Trigonal Fe3PdPtNi from first principles

This crystal was derived from Fe3CoPtNi (P3m1; itself made from CoFe by substitution) by replacing Co by Pd.

How was it computed?
The geometry is from LDA (420 eV cutoff) under symmetry constraints. Single-point runs followed with r2SCAN. Values from the machine-learned potential MACE-MPA-0 follow a separate relaxation.

Computing times, on virtual CPUs of a shared Intel Xeon (Granite Rapids) server
Method | k-points | One run
LDA | 11×11×7 | 1.7 min on 4 CPUs
r2SCAN | 11×11×7 | 2.2 min on 2 CPUs
MACE-MPA-0 | n/a | under 1 s on 1 CPU
One run is the wall time to compute the 6-atom cell from scratch, at fixed geometry with those k-points, plus any analysis of its bands, orbitals and charges, which differs between methods.

Bulk Fe3PdPtNi was computed with parallel spins. At its relaxed geometry under LDA, the lower of two antiparallel starts ends about 25 meV per magnetic atom higher, and no other order was tried.

What does the calculation predict?
Property | LDA | MACE-MPA-0 | r2SCAN
Formation energy (eV/atom) | 0.033 | −0.026 | n/a
Spin moment per atom (μB) | 1.58 | n/a | 1.71
Volume per atom (Å³) | 12.23 | 13.32 | n/a
Bulk modulus (GPa) | n/a | 187 | n/a

It has no band gap in LDA.

What is known of its stability?
At 0 K, MACE-MPA-0 finds no imaginary vibration in a supercell of 48 atoms. In LDA it is unstable against its elements.

Where are the atoms?
The crystal is trigonal (P3m1). Its primitive cell in JSON:
{"lattice_angstrom": [[-4.0897, 0.0, 0.0], [2.0448, -3.5418, 0.0], [0.0, 0.0, 5.0656]], "species": ["Fe", "Fe", "Fe", "Pd", "Ni", "Pt"], "fractional": [[0.0, 0.0, 0.997], [0.3333, 0.6667, 0.7991], [0.6667, 0.3333, 0.2245], [0.6667, 0.3333, 0.7334], [0.3333, 0.6667, 0.261], [0.0, 0.0, 0.4849]]}